TiMoSi2 (Pmc21)

The starting structure is that of TiSi (Pnma), with half of the Ti replaced by Mo in one ordered arrangement.

Method
The geometry is from PBE (GPAW, 550 eV cutoff) under symmetry constraints. Values from the machine-learned potential PET-MAD-S 1.6 follow a separate relaxation.

Computing times, on virtual CPUs of a shared server
Method | k-points | One run
PBE (GPAW) | 9×7×6 | 3.9 min on 2 CPUs
r2SCAN (Quantum ESPRESSO) | 9×7×6 | not given
PET-MAD-S 1.6 | n/a | under 1 s on 1 CPU
One run is the wall time to compute the 8-atom cell from scratch, at fixed geometry with those k-points, plus any analysis of its bands, orbitals and charges, which differs between methods.

A machine-learned potential finds that this structure, once disturbed, distorts and gains at least 9 meV per atom. The density of states is a broadened average over interpolated bands, and can be 20% or more from the value at the Fermi level itself.

Structure
data_TiMoSi2
_symmetry_space_group_name_H-M 'Pmc21'
_symmetry_Int_Tables_number 26
_cell_length_a 3.905
_cell_length_b 4.879
_cell_length_c 6.105
_cell_angle_alpha 90
_cell_angle_beta 90
_cell_angle_gamma 90
loop_
_atom_site_label
_atom_site_fract_x
_atom_site_fract_y
_atom_site_fract_z
Si1 0 0.392 0.0448
Si2 0.5 0.1042 0.9548
Ti1 0.5 0.3877 0.3246
Mo1 0 0.1149 0.6759

Properties
Method | Formation energy (eV/atom) | Volume per atom (Å³) | Bulk modulus (GPa) | Density of states at E_F (states/eV per atom)
PBE | −0.493 | 14.54 | n/a | 0.77
PET-MAD-S 1.6 | −0.548 | 14.23 | 181 | n/a

It has no band gap in PBE, and the states at the Fermi level are mainly Mo d and Ti d.

Stability
At 0 K, PET-MAD-S 1.6 finds it unstable, with imaginary vibration in a supercell of 64 atoms (down to 118i cm⁻¹).